Relaxed structures: Al2O3

In Al2O3, every Al atom was replaced by Sc or Ga. Each began in the structure of Al2O3, and the atoms and the lattice relaxed within its symmetry.

Al2O3 (R-3), relaxed in SCAN+rVV10 (VASP):
{"group": "R-3", "cell": {"a": 4.79, "c": 13.336}, "sites": [["Al", "3a", 0, 0, 0], ["Al", "3b", 0, 0, 0.5], ["Al", "6c", 0, 0, 0.1937], ["O", "18f", 0.0123, 0.6998, 0.0917]]}

Sc2O3 (R-3), relaxed in r2SCAN (VASP):
{"group": "R-3", "cell": {"a": 5.402, "c": 14.734}, "sites": [["O", "18f", 0.0171, 0.3069, 0.0942], ["Sc", "3a", 0, 0, 0], ["Sc", "3b", 0, 0, 0.5], ["Sc", "6c", 0, 0, 0.2002]]}

Sc2O3 (R-3), relaxed in LDA (Quantum ESPRESSO):
{"group": "R-3", "cell": {"a": 5.316, "c": 14.453}, "sites": [["O", "18f", 0.0177, 0.3067, 0.0942], ["Sc", "3a", 0, 0, 0], ["Sc", "3b", 0, 0, 0.5], ["Sc", "6c", 0, 0, 0.2005]]}

Sc2O3 (R-3), relaxed in SCAN+rVV10 (VASP):
{"group": "R-3", "cell": {"a": 5.386, "c": 14.659}, "sites": [["O", "18f", 0.0176, 0.3071, 0.094], ["Sc", "3a", 0, 0, 0], ["Sc", "3b", 0, 0, 0.5], ["Sc", "6c", 0, 0, 0.2004]]}

Ga2O3 (R-3), relaxed in r2SCAN (VASP):
{"group": "R-3", "cell": {"a": 5.038, "c": 13.889}, "sites": [["Ga", "3a", 0, 0, 0], ["Ga", "3b", 0, 0, 0.5], ["Ga", "6c", 0, 0, 0.2001], ["O", "18f", 0.0147, 0.7017, 0.0913]]}

Ga2O3 (R-3), relaxed in LDA (Quantum ESPRESSO):
{"group": "R-3", "cell": {"a": 4.994, "c": 13.73}, "sites": [["Ga", "3a", 0, 0, 0], ["Ga", "3b", 0, 0, 0.5], ["Ga", "6c", 0, 0, 0.2009], ["O", "18f", 0.0153, 0.3134, 0.0911]]}

Ga2O3 (R-3), relaxed in SCAN+rVV10 (VASP):
{"group": "R-3", "cell": {"a": 5.024, "c": 13.813}, "sites": [["Ga", "3a", 0, 0, 0], ["Ga", "3b", 0, 0, 0.5], ["Ga", "6c", 0, 0, 0.2006], ["O", "18f", 0.015, 0.7016, 0.0911]]}

Ga2O3 (R-3), held on the lattice of Al2O3, relaxed in r2SCAN (VASP):
{"group": "R-3", "cell": {"a": 4.8, "c": 13.392}, "sites": [["Ga", "3a", 0, 0, 0], ["Ga", "3b", 0, 0, 0.5], ["Ga", "6c", 0, 0, 0.2023], ["O", "18f", 0.0138, 0.3673, 0.7549]]}

Ga2O3 (R-3), held on the lattice of Al2O3, relaxed in LDA (Quantum ESPRESSO):
{"group": "R-3", "cell": {"a": 4.78, "c": 13.312}, "sites": [["Ga", "3a", 0, 0, 0], ["Ga", "3b", 0, 0, 0.5], ["Ga", "6c", 0, 0, 0.2028], ["O", "18f", 0.0138, 0.6465, 0.7549]]}

Ga2O3 (R-3), held on the lattice of Al2O3, relaxed in SCAN+rVV10 (VASP):
{"group": "R-3", "cell": {"a": 4.79, "c": 13.336}, "sites": [["Ga", "3a", 0, 0, 0], ["Ga", "3b", 0, 0, 0.5], ["Ga", "6c", 0, 0, 0.2034], ["O", "18f", 0.0134, 0.6462, 0.7547]]}
